Orthorhombic Sn3ZnO4 from first principles

Sn3ZnO4 was derived from Sn3ZnO4 (Pmm2; itself made from SnO by substitution) by rearranging the Zn and Sn atoms into a pattern of space group Aem2.

How was it computed?
The geometry is from PBE+D3(BJ) (420 eV cutoff) under symmetry constraints. Single-point runs followed with the hybrid B3LYP. Values from r2SCAN+D3(BJ)-ATM follow a separate relaxation.

Computing times, on virtual CPUs of a shared Intel Xeon (Granite Rapids) server
Method | k-points | One run
PBE+D3(BJ) | 5×5×4 | 3.6 min on 1 CPU
r2SCAN+D3(BJ)-ATM | 5×5×4 | 2.4 min on 1 CPU
B3LYP | 3×3×2 | 4.8 min on 2 CPUs
One run is the wall time to compute the 16-atom cell from scratch, at fixed geometry with those k-points, plus any analysis of its bands, orbitals and charges, which differs between methods.

Where are the atoms?
data_Sn3ZnO4
_symmetry_space_group_name_H-M 'Fmm2'
_symmetry_Int_Tables_number 42
_cell_length_a 7.364
_cell_length_b 8.024
_cell_length_c 9.26
_cell_angle_alpha 90
_cell_angle_beta 90
_cell_angle_gamma 90
loop_
_atom_site_label
_atom_site_fract_x
_atom_site_fract_y
_atom_site_fract_z
O1 0 0.2404 0.0194
O2 0.2348 0 0.4949
Sn1 0.25 0.25 0.3855
Zn1 0 0 0.0658
Sn2 0 0 0.6345

Zn has 4 O at 1.98 to 2.06 Å; Sn has 4 O at 2.16 to 2.34 Å.

What does the calculation predict?
Property | PBE+D3(BJ) | B3LYP | r2SCAN+D3(BJ)-ATM
Band gap (eV) | 1.21 | 2.43 | 1.50
Formation energy (eV/atom) | −1.248 | n/a | −1.339
Volume per atom (Å³) | 17.10 | n/a | 16.88
Harmonic-mean electron mass (m_e) | 0.316 | n/a | 0.327
Harmonic-mean hole mass (m_e) | n/a | n/a | 1.03

In PBE+D3(BJ) the valence edge is mainly Sn s and O p.

What is known of its stability?
The machine-learned potential SevenNet-0+D3(BJ) relaxes the crystal into a higher symmetry, or very nearly so.